Relaxed structures: AuCuO

Biaxial strain was applied to AuCuO in the (100) plane. Positive strain is tensile. Indices refer to the conventional cell of the ordered crystal (P21/m). The atoms and the rest of the lattice relaxed, so that the only stress is the imposed one.

AuCuO (P21/m), relaxed in HSE06 (VASP):
{"group": "P2_1/m", "cell": {"a": 4.573, "b": 6.417, "c": 6.298, "beta": 92.7}, "sites": [["Au", "2b", 0.5, 0, 0], ["Au", "2e", 0.023, 0.75, 0.7289], ["Cu", "2d", 0.5, 0, 0.5], ["Cu", "2e", 0.0361, 0.75, 0.2365], ["O", "2e", 0.2227, 0.25, 0.0052], ["O", "2e", 0.2875, 0.75, 0.4777]]}

AuCuO (P21/m), relaxed in PBEsol (VASP):
{"group": "P2_1/m", "cell": {"a": 4.488, "b": 6.442, "c": 6.149, "beta": 95.38}, "sites": [["Au", "2b", 0.5, 0, 0], ["Au", "2e", 0.0219, 0.75, 0.7134], ["Cu", "2d", 0.5, 0, 0.5], ["Cu", "2e", 0.053, 0.75, 0.2176], ["O", "2e", 0.2251, 0.25, 0.023], ["O", "2e", 0.3007, 0.75, 0.4711]]}

AuCuO (P21/m), -1% biaxial strain in the (100) plane, relaxed in HSE06 (VASP):
{"group": "P2_1/m", "cell": {"a": 4.646, "b": 6.352, "c": 6.238, "beta": 92.64}, "sites": [["Au", "2b", 0.5, 0, 0], ["Au", "2e", 0.0226, 0.75, 0.7295], ["Cu", "2d", 0.5, 0, 0.5], ["Cu", "2e", 0.0353, 0.75, 0.2372], ["O", "2e", 0.2228, 0.25, 0.0043], ["O", "2e", 0.2866, 0.75, 0.4781]]}

AuCuO (P21/m), -1% biaxial strain in the (100) plane, relaxed in PBEsol (VASP):
{"group": "P2_1/m", "cell": {"a": 4.571, "b": 6.384, "c": 6.08, "beta": 95.37}, "sites": [["Au", "2b", 0.5, 0, 0], ["Au", "2e", 0.0211, 0.75, 0.7151], ["Cu", "2d", 0.5, 0, 0.5], ["Cu", "2e", 0.0504, 0.75, 0.2201], ["O", "2e", 0.2259, 0.25, 0.021], ["O", "2e", 0.2995, 0.75, 0.4732]]}

AuCuO (P21/m), -1% biaxial strain in the (100) plane, relaxed in r2SCAN (VASP):
{"group": "P2_1/m", "cell": {"a": 4.607, "b": 6.394, "c": 6.169, "beta": 94.82}, "sites": [["Au", "2b", 0.5, 0, 0], ["Au", "2e", 0.0189, 0.75, 0.7148], ["Cu", "2d", 0.5, 0, 0.5], ["Cu", "2e", 0.0464, 0.75, 0.2228], ["O", "2e", 0.2232, 0.25, 0.0183], ["O", "2e", 0.296, 0.75, 0.4717]]}

AuCuO (P21/m), -0.5% biaxial strain in the (100) plane, relaxed in HSE06 (VASP):
{"group": "P2_1/m", "cell": {"a": 4.607, "b": 6.384, "c": 6.27, "beta": 92.62}, "sites": [["Au", "2b", 0.5, 0, 0], ["Au", "2e", 0.0231, 0.75, 0.729], ["Cu", "2d", 0.5, 0, 0.5], ["Cu", "2e", 0.0358, 0.75, 0.2365], ["O", "2e", 0.2226, 0.25, 0.0049], ["O", "2e", 0.2872, 0.75, 0.4773]]}

AuCuO (P21/m), -0.5% biaxial strain in the (100) plane, relaxed in PBEsol (VASP):
{"group": "P2_1/m", "cell": {"a": 4.529, "b": 6.417, "c": 6.111, "beta": 95.37}, "sites": [["Au", "2b", 0.5, 0, 0], ["Au", "2e", 0.0215, 0.75, 0.7143], ["Cu", "2d", 0.5, 0, 0.5], ["Cu", "2e", 0.0516, 0.75, 0.2189], ["O", "2e", 0.2257, 0.25, 0.022], ["O", "2e", 0.3004, 0.75, 0.4722]]}

AuCuO (P21/m), -0.5% biaxial strain in the (100) plane, relaxed in r2SCAN (VASP):
{"group": "P2_1/m", "cell": {"a": 4.566, "b": 6.426, "c": 6.2, "beta": 94.88}, "sites": [["Au", "2b", 0.5, 0, 0], ["Au", "2e", 0.019, 0.75, 0.7136], ["Cu", "2d", 0.5, 0, 0.5], ["Cu", "2e", 0.0479, 0.75, 0.2212], ["O", "2e", 0.2231, 0.25, 0.0197], ["O", "2e", 0.2967, 0.75, 0.4706]]}

AuCuO (P21/m), +0.5% biaxial strain in the (100) plane, relaxed in HSE06 (VASP):
{"group": "P2_1/m", "cell": {"a": 4.532, "b": 6.448, "c": 6.333, "beta": 92.71}, "sites": [["Au", "2b", 0.5, 0, 0], ["Au", "2e", 0.0234, 0.75, 0.7286], ["Cu", "2d", 0.5, 0, 0.5], ["Cu", "2e", 0.0369, 0.75, 0.236], ["O", "2e", 0.2221, 0.25, 0.0056], ["O", "2e", 0.2879, 0.75, 0.4773]]}

AuCuO (P21/m), +0.5% biaxial strain in the (100) plane, relaxed in PBEsol (VASP):
{"group": "P2_1/m", "cell": {"a": 4.447, "b": 6.481, "c": 6.172, "beta": 95.33}, "sites": [["Au", "2b", 0.5, 0, 0], ["Au", "2e", 0.0226, 0.75, 0.7128], ["Cu", "2d", 0.5, 0, 0.5], ["Cu", "2e", 0.0544, 0.75, 0.2167], ["O", "2e", 0.2253, 0.25, 0.0237], ["O", "2e", 0.3023, 0.75, 0.4701]]}

AuCuO (P21/m), +0.5% biaxial strain in the (100) plane, relaxed in r2SCAN (VASP):
{"group": "P2_1/m", "cell": {"a": 4.484, "b": 6.491, "c": 6.263, "beta": 94.87}, "sites": [["Au", "2b", 0.5, 0, 0], ["Au", "2e", 0.0199, 0.75, 0.7121], ["Cu", "2d", 0.5, 0, 0.5], ["Cu", "2e", 0.0502, 0.75, 0.219], ["O", "2e", 0.2227, 0.25, 0.0215], ["O", "2e", 0.2984, 0.75, 0.4687]]}

AuCuO (P21/m), +1% biaxial strain in the (100) plane, relaxed in HSE06 (VASP):
{"group": "P2_1/m", "cell": {"a": 4.496, "b": 6.48, "c": 6.365, "beta": 92.67}, "sites": [["Au", "2b", 0.5, 0, 0], ["Au", "2e", 0.0237, 0.75, 0.7285], ["Cu", "2d", 0.5, 0, 0.5], ["Cu", "2e", 0.0374, 0.75, 0.2357], ["O", "2e", 0.222, 0.25, 0.0057], ["O", "2e", 0.2884, 0.75, 0.477]]}

AuCuO (P21/m), +1% biaxial strain in the (100) plane, relaxed in PBEsol (VASP):
{"group": "P2_1/m", "cell": {"a": 4.407, "b": 6.513, "c": 6.203, "beta": 95.37}, "sites": [["Au", "2b", 0.5, 0, 0], ["Au", "2e", 0.0231, 0.75, 0.7122], ["Cu", "2d", 0.5, 0, 0.5], ["Cu", "2e", 0.0554, 0.75, 0.2158], ["O", "2e", 0.2252, 0.25, 0.0245], ["O", "2e", 0.3032, 0.75, 0.4694]]}

AuCuO (P21/m), +1% biaxial strain in the (100) plane, relaxed in r2SCAN (VASP):
{"group": "P2_1/m", "cell": {"a": 4.444, "b": 6.523, "c": 6.294, "beta": 94.88}, "sites": [["Au", "2b", 0.5, 0, 0], ["Au", "2e", 0.0203, 0.75, 0.7116], ["Cu", "2d", 0.5, 0, 0.5], ["Cu", "2e", 0.0514, 0.75, 0.2182], ["O", "2e", 0.2224, 0.25, 0.0221], ["O", "2e", 0.2992, 0.75, 0.468]]}

AuCuO (P21/m), +1% biaxial strain in the (100) plane, other dimensions held, relaxed in HSE06 (VASP):
{"group": "P2_1/m", "cell": {"a": 4.571, "b": 6.48, "c": 6.365, "beta": 92.75}, "sites": [["Au", "2b", 0.5, 0, 0], ["Au", "2e", 0.0236, 0.75, 0.7313], ["Cu", "2d", 0.5, 0, 0.5], ["Cu", "2e", 0.0363, 0.75, 0.2382], ["O", "2e", 0.2227, 0.25, 0.0036], ["O", "2e", 0.2867, 0.75, 0.48]]}

AuCuO (P21/m), +1% biaxial strain in the (100) plane, other dimensions held, relaxed in PBEsol (VASP):
{"group": "P2_1/m", "cell": {"a": 4.489, "b": 6.513, "c": 6.203, "beta": 95.39}, "sites": [["Au", "2b", 0.5, 0, 0], ["Au", "2e", 0.0238, 0.75, 0.7182], ["Cu", "2d", 0.5, 0, 0.5], ["Cu", "2e", 0.0539, 0.75, 0.2215], ["O", "2e", 0.2246, 0.25, 0.019], ["O", "2e", 0.3012, 0.75, 0.475]]}

AuCuO (P21/m), +1% biaxial strain in the (100) plane, other dimensions held, relaxed in r2SCAN (VASP):
{"group": "P2_1/m", "cell": {"a": 4.524, "b": 6.523, "c": 6.294, "beta": 95.02}, "sites": [["Au", "2b", 0.5, 0, 0], ["Au", "2e", 0.0204, 0.75, 0.7153], ["Cu", "2d", 0.5, 0, 0.5], ["Cu", "2e", 0.0501, 0.75, 0.2214], ["O", "2e", 0.2226, 0.25, 0.0191], ["O", "2e", 0.2972, 0.75, 0.4718]]}
